Relaxed structures: NaAlPb2O6

In NaAlPb2O6, one Na atom in 4 was replaced by Li or Pd. All runs used one cell of 40 atoms, in which the atoms and the lattice relaxed.

Li substituting for Na in NaAlPb2O6 (R3), 1 in 4, relaxed in r2SCAN (VASP):
{"group": "R3", "cell": {"a": 10.754, "c": 14.418}, "sites": [["Al", "3a", 0, 0, 0.4839], ["Al", "9b", 0.1664, 0.8318, 0.8163], ["Li", "3a", 0, 0, 0.013], ["Na", "9b", 0.1667, 0.3339, 0.3298], ["O", "9b", 0.0215, 0.3482, 0.8817], ["O", "9b", 0.0219, 0.8484, 0.8839], ["O", "9b", 0.0305, 0.6958, 0.7295], ["O", "9b", 0.0323, 0.1978, 0.7294], ["O", "9b", 0.1379, 0.0022, 0.3957], ["O", "9b", 0.1529, 0.673, 0.8832], ["O", "9b", 0.1602, 0.1479, 0.5493], ["O", "9b", 0.1734, 0.4784, 0.7274], ["Pb", "3a", 0, 0, 0.2762], ["Pb", "3a", 0, 0, 0.785], ["Pb", "9b", 0.0012, 0.5003, 0.7814], ["Pb", "9b", 0.1678, 0.3357, 0.6093]]}

Li substituting for Na in NaAlPb2O6 (R3), 1 in 4, relaxed in PBEsol (Quantum ESPRESSO):
{"group": "R3", "cell": {"a": 10.776, "c": 14.459}, "sites": [["Al", "3a", 0, 0, 0.4835], ["Al", "9b", 0.1666, 0.8317, 0.8158], ["Li", "3a", 0, 0, 0.0159], ["Na", "9b", 0.167, 0.8326, 0.3311], ["O", "9b", 0.0206, 0.3478, 0.8814], ["O", "9b", 0.0215, 0.8485, 0.8837], ["O", "9b", 0.0318, 0.6951, 0.7289], ["O", "9b", 0.0337, 0.1973, 0.7288], ["O", "9b", 0.1385, 0.0039, 0.3952], ["O", "9b", 0.1532, 0.6724, 0.8829], ["O", "9b", 0.1608, 0.149, 0.5489], ["O", "9b", 0.1722, 0.4779, 0.727], ["Pb", "3a", 0, 0, 0.2766], ["Pb", "3a", 0, 0, 0.786], ["Pb", "9b", 0.0011, 0.5002, 0.7823], ["Pb", "9b", 0.168, 0.3363, 0.6095]]}

Pd substituting for Na in NaAlPb2O6 (R3), 1 in 4, spin-polarized, relaxed in r2SCAN (VASP):
{"group": "R3", "cell": {"a": 10.846, "c": 14.482}, "sites": [["Al", "3a", 0, 0, 0.4827], ["Al", "9b", 0.1669, 0.8324, 0.8175], ["Na", "9b", 0.0022, 0.5018, 0.9983], ["O", "9b", 0.0194, 0.8488, 0.8851], ["O", "9b", 0.0227, 0.3496, 0.8815], ["O", "9b", 0.0315, 0.1986, 0.7305], ["O", "9b", 0.0323, 0.698, 0.7313], ["O", "9b", 0.1385, 0.0043, 0.3963], ["O", "9b", 0.1532, 0.6744, 0.8831], ["O", "9b", 0.159, 0.1431, 0.5507], ["O", "9b", 0.1679, 0.4753, 0.7269], ["Pb", "3a", 0, 0, 0.2759], ["Pb", "3a", 0, 0, 0.7786], ["Pb", "9b", 0.0047, 0.5011, 0.2749], ["Pb", "9b", 0.165, 0.8313, 0.1171], ["Pd", "3a", 0, 0, 0.9916]]}

Pd substituting for Na in NaAlPb2O6 (R3), 1 in 4, spin-polarized, relaxed in PBEsol (Quantum ESPRESSO):
{"group": "R3", "cell": {"a": 10.857, "c": 14.498}, "sites": [["Al", "3a", 0, 0, 0.4822], ["Al", "9b", 0.1673, 0.8323, 0.8176], ["Na", "9b", 0.0026, 0.502, 0.9995], ["O", "9b", 0.0188, 0.8497, 0.8861], ["O", "9b", 0.0222, 0.3501, 0.8807], ["O", "9b", 0.0324, 0.1989, 0.7305], ["O", "9b", 0.0329, 0.6984, 0.7317], ["O", "9b", 0.1394, 0.0067, 0.3955], ["O", "9b", 0.1535, 0.6741, 0.8831], ["O", "9b", 0.1596, 0.1441, 0.5502], ["O", "9b", 0.1689, 0.4773, 0.7255], ["Pb", "3a", 0, 0, 0.2759], ["Pb", "3a", 0, 0, 0.7797], ["Pb", "9b", 0.0001, 0.5024, 0.7842], ["Pb", "9b", 0.0048, 0.5009, 0.2752], ["Pd", "3a", 0, 0, 0.9906]]}
